Relaxed structures: Mn4CrSe8

One point defect at a time was put into Mn4CrSe8: Se vacancy (3-fold site); Se vacancy (4-fold site); Se interstitial. The perfect cell has 26 atoms. Its lattice was held, and the atoms relaxed.

Mn4CrSe8 (R-3m), spin-polarized, relaxed in PBEsol:
{"group": "R-3m", "cell": {"a": 7.036, "c": 17.974}, "sites": [["Cr", "3b", 0, 0, 0.5], ["Mn", "3a", 0, 0, 0], ["Mn", "9e", 0, 0.5, 0], ["Se", "6c", 0, 0, 0.2567], ["Se", "18h", 0.0104, 0.5052, 0.2532]]}

A neutral Se vacancy (3-fold site) in Mn4CrSe8 (R-3m), 26-atom cell, spin-polarized, relaxed in PBEsol:
{"group": "R3m", "cell": {"a": 7.036, "c": 35.948}, "sites": [["Cr", "3a", 0, 0, 0.2496], ["Cr", "3a", 0, 0, 0.7488], ["Mn", "3a", 0, 0, 0.4997], ["Mn", "3a", 0, 0, 0.9992], ["Mn", "9b", 0.0352, 0.5176, 0.5034], ["Mn", "9b", 0.1672, 0.3345, 0.3321], ["Se", "3a", 0, 0, 0.3704], ["Se", "3a", 0, 0, 0.627], ["Se", "3a", 0, 0, 0.8825], ["Se", "9b", 0.0101, 0.505, 0.3725], ["Se", "9b", 0.0154, 0.5077, 0.8714], ["Se", "9b", 0.1714, 0.3428, 0.9589], ["Se", "9b", 0.1723, 0.3447, 0.4598]]}

A neutral Se vacancy (4-fold site) in Mn4CrSe8 (R-3m), 26-atom cell, spin-polarized, relaxed in PBEsol:
25
Lattice="-3.518 6.0933 0 3.518 6.0933 0 -3.518 2.0311 -11.9825" pbc="T T T"
Mn -5.334 5.317 -11.896
Mn -6.864 8.025 -11.89
Mn -3.754 8.054 -11.896
Se -3.594 4.13 -10.65
Se -1.856 7.141 -10.65
Se -3.519 10.156 -10.687
Se -5.346 7.149 -10.168
Cr -3.463 6.061 -9.004
Se -1.758 5.077 -7.463
Se -3.456 8.027 -7.426
Se 0.052 8.094 -7.368
Se -1.643 11.166 -7.426
Mn -3.454 4.04 -6
Mn -5.224 7.078 -5.993
Mn -1.708 7.065 -6
Mn -3.511 10.152 -6.014
Se -3.466 6.063 -4.62
Se -1.707 9.11 -4.617
Se -1.767 2.965 -4.529
Se 0.067 6.141 -4.529
Cr -0.078 8.169 -3.069
Se -1.752 7.16 -1.489
Se -0.04 10.124 -1.489
Se -0.063 4.098 -1.397
Mn 1.726 3.066 -0.045

A neutral Se interstitial in Mn4CrSe8 (R-3m), 26-atom cell, spin-polarized, relaxed in PBEsol:
{"group": "C2/m", "cell": {"a": 12.187, "b": 7.036, "c": 12.652, "beta": 108.73}, "sites": [["Cr", "2b", 0, 0.5, 0], ["Cr", "2c", 0, 0, 0.5], ["Mn", "4i", 0.2359, 0, 0.7273], ["Mn", "4i", 0.2454, 0.5, 0.7458], ["Mn", "8j", 0.0127, 0.2556, 0.262], ["Se", "2a", 0, 0, 0], ["Se", "4i", 0.1053, 0, 0.8538], ["Se", "4i", 0.1094, 0.5, 0.8615], ["Se", "4i", 0.128, 0, 0.3791], ["Se", "4i", 0.1325, 0.5, 0.3799], ["Se", "8j", 0.1136, 0.2546, 0.6215], ["Se", "8j", 0.1373, 0.2742, 0.143]]}
